Relaxed structures: TiTa2Mo5

A uniaxial stress strained TiTa2Mo5 along [110]. Positive strain is tensile. The atoms and the rest of the lattice relaxed, so that the only stress is the imposed one.

TiTa2Mo5 (I4/mmm), relaxed in PBEsol (Quantum ESPRESSO):
{"group": "I4/mmm", "cell": {"a": 6.319, "c": 6.323}, "sites": [["Mo", "2b", 0, 0, 0.5], ["Mo", "8f", 0.25, 0.25, 0.25], ["Ta", "4c", 0, 0.5, 0], ["Ti", "2a", 0, 0, 0]]}

TiTa2Mo5 (I4/mmm), -1.6% uniaxial strain along [110], relaxed in r2SCAN (VASP):
{"group": "Fmmm", "cell": {"a": 6.396, "b": 8.869, "c": 9.101}, "sites": [["Mo", "4b", 0, 0, 0.5], ["Mo", "8d", 0.25, 0, 0.25], ["Mo", "8e", 0.25, 0.25, 0], ["Ta", "8c", 0, 0.25, 0.25], ["Ti", "4a", 0, 0, 0]]}

TiTa2Mo5 (I4/mmm), -1.6% uniaxial strain along [110], relaxed in PBEsol (Quantum ESPRESSO):
{"group": "Fmmm", "cell": {"a": 6.343, "b": 8.793, "c": 9.016}, "sites": [["Mo", "4b", 0, 0, 0.5], ["Mo", "8d", 0.25, 0, 0.25], ["Mo", "8e", 0.25, 0.25, 0], ["Ta", "8c", 0, 0.25, 0.25], ["Ti", "4a", 0, 0, 0]]}

TiTa2Mo5 (I4/mmm), -0.8% uniaxial strain along [110], relaxed in r2SCAN (VASP):
{"group": "Fmmm", "cell": {"a": 6.386, "b": 8.941, "c": 9.058}, "sites": [["Mo", "4b", 0, 0, 0.5], ["Mo", "8d", 0.25, 0, 0.25], ["Mo", "8e", 0.25, 0.25, 0], ["Ta", "8c", 0, 0.25, 0.25], ["Ti", "4a", 0, 0, 0]]}

TiTa2Mo5 (I4/mmm), -0.8% uniaxial strain along [110], relaxed in PBEsol (Quantum ESPRESSO):
{"group": "Fmmm", "cell": {"a": 6.332, "b": 8.864, "c": 8.976}, "sites": [["Mo", "4b", 0, 0, 0.5], ["Mo", "8d", 0.25, 0, 0.25], ["Mo", "8e", 0.25, 0.25, 0], ["Ta", "8c", 0, 0.25, 0.25], ["Ti", "4a", 0, 0, 0]]}

TiTa2Mo5 (I4/mmm), +0.8% uniaxial strain along [110], relaxed in r2SCAN (VASP):
{"group": "Fmmm", "cell": {"a": 6.37, "b": 8.969, "c": 9.085}, "sites": [["Mo", "4b", 0, 0, 0.5], ["Mo", "8d", 0.25, 0, 0.25], ["Mo", "8e", 0.25, 0.25, 0], ["Ta", "8c", 0, 0.25, 0.25], ["Ti", "4a", 0, 0, 0]]}

TiTa2Mo5 (I4/mmm), +0.8% uniaxial strain along [110], relaxed in PBEsol (Quantum ESPRESSO):
{"group": "Fmmm", "cell": {"a": 6.314, "b": 8.896, "c": 9.007}, "sites": [["Mo", "4b", 0, 0, 0.5], ["Mo", "8d", 0.25, 0, 0.25], ["Mo", "8e", 0.25, 0.25, 0], ["Ta", "8c", 0, 0.25, 0.25], ["Ti", "4a", 0, 0, 0]]}

TiTa2Mo5 (I4/mmm), +1.6% uniaxial strain along [110], relaxed in r2SCAN (VASP):
{"group": "Fmmm", "cell": {"a": 6.363, "b": 8.929, "c": 9.157}, "sites": [["Mo", "4b", 0, 0, 0.5], ["Mo", "8d", 0.25, 0, 0.25], ["Mo", "8e", 0.25, 0.25, 0], ["Ta", "8c", 0, 0.25, 0.25], ["Ti", "4a", 0, 0, 0]]}

TiTa2Mo5 (I4/mmm), +1.6% uniaxial strain along [110], relaxed in PBEsol (Quantum ESPRESSO):
{"group": "Fmmm", "cell": {"a": 6.307, "b": 8.858, "c": 9.079}, "sites": [["Mo", "4b", 0, 0, 0.5], ["Mo", "8d", 0.25, 0, 0.25], ["Mo", "8e", 0.25, 0.25, 0], ["Ta", "8c", 0, 0.25, 0.25], ["Ti", "4a", 0, 0, 0]]}

TiTa2Mo5 (I4/mmm), +1.6% uniaxial strain along [110], other dimensions held, relaxed in r2SCAN (VASP):
{"group": "Fmmm", "cell": {"a": 6.378, "b": 9.013, "c": 9.157}, "sites": [["Mo", "4b", 0, 0, 0.5], ["Mo", "8d", 0.25, 0, 0.25], ["Mo", "8e", 0.25, 0.25, 0], ["Ta", "8c", 0, 0.25, 0.25], ["Ti", "4a", 0, 0, 0]]}

TiTa2Mo5 (I4/mmm), +1.6% uniaxial strain along [110], other dimensions held, relaxed in PBEsol (Quantum ESPRESSO):
{"group": "Fmmm", "cell": {"a": 6.323, "b": 8.936, "c": 9.079}, "sites": [["Mo", "4b", 0, 0, 0.5], ["Mo", "8d", 0.25, 0, 0.25], ["Mo", "8e", 0.25, 0.25, 0], ["Ta", "8c", 0, 0.25, 0.25], ["Ti", "4a", 0, 0, 0]]}
